Relaxed structures: PdPtTe2Se2

One point defect at a time was put into PdPtTe2Se2: Se vacancy (next to 3 Pt); Pt vacancy; Te vacancy (next to 3 Pd). The perfect cell has 24 atoms. Its lattice was held, and the atoms relaxed.

PdPtTe2Se2 (P3m1), relaxed in PBEsol (VASP):
{"group": "P3m1", "cell": {"a": 3.91, "c": 9.799}, "sites": [["Pd", "1b", "1/3", "2/3", 0.4935], ["Pt", "1b", "1/3", "2/3", 0.9962], ["Se", "1c", "2/3", "1/3", 0.3685], ["Se", "1c", "2/3", "1/3", 0.8694], ["Te", "1a", 0, 0, 0.1377], ["Te", "1a", 0, 0, 0.6347]]}

A neutral Se vacancy (next to 3 Pt) in PdPtTe2Se2 (P3m1), 24-atom cell, relaxed in PBEsol (VASP):
{"group": "P3m1", "cell": {"a": 7.819, "c": 9.799}, "sites": [["Pd", "1c", "2/3", "1/3", 0.5049], ["Pd", "3d", 0.1666, 0.3332, 0.5065], ["Pt", "1c", "2/3", "1/3", 0.0075], ["Pt", "3d", 0.1618, 0.3237, 0.0016], ["Se", "1b", "1/3", "2/3", 0.6326], ["Se", "3d", 0.3284, 0.1642, 0.1296], ["Se", "3d", 0.3299, 0.165, 0.6312], ["Te", "1a", 0, 0, 0.3647], ["Te", "1a", 0, 0, 0.8462], ["Te", "3d", 0.0039, 0.502, 0.3644], ["Te", "3d", 0.0059, 0.5029, 0.8711]]}

A neutral Pt vacancy in PdPtTe2Se2 (P3m1), 24-atom cell, relaxed in PBEsol (VASP):
{"group": "P3m1", "cell": {"a": 7.819, "c": 9.799}, "sites": [["Pd", "1a", 0, 0, 0.5049], ["Pd", "3d", 0.0008, 0.5004, 0.5054], ["Pt", "3d", 0.0017, 0.5008, 0.0036], ["Se", "1c", "2/3", "1/3", 0.1304], ["Se", "1c", "2/3", "1/3", 0.6525], ["Se", "3d", 0.1687, 0.3374, 0.6265], ["Se", "3d", 0.1778, 0.3555, 0.1375], ["Te", "1b", "1/3", "2/3", 0.3445], ["Te", "1b", "1/3", "2/3", 0.8593], ["Te", "3d", 0.338, 0.169, 0.3674], ["Te", "3d", 0.3382, 0.1691, 0.8612]]}

A neutral Te vacancy (next to 3 Pd) in PdPtTe2Se2 (P3m1), 24-atom cell, relaxed in PBEsol (VASP):
{"group": "P3m1", "cell": {"a": 7.819, "c": 9.799}, "sites": [["Pd", "1a", 0, 0, 0.5064], ["Pd", "3d", 0.5012, 0.0024, 0.5107], ["Pt", "1a", 0, 0, 0.0013], ["Pt", "3d", 0, 0.5, 0.0032], ["Se", "1c", "2/3", "1/3", 0.1307], ["Se", "1c", "2/3", "1/3", 0.6441], ["Se", "3d", 0.1658, 0.3315, 0.1283], ["Se", "3d", 0.1706, 0.3412, 0.6238], ["Te", "1b", "1/3", "2/3", 0.8622], ["Te", "3d", 0.3364, 0.1682, 0.8613], ["Te", "3d", 0.3386, 0.1693, 0.3693]]}
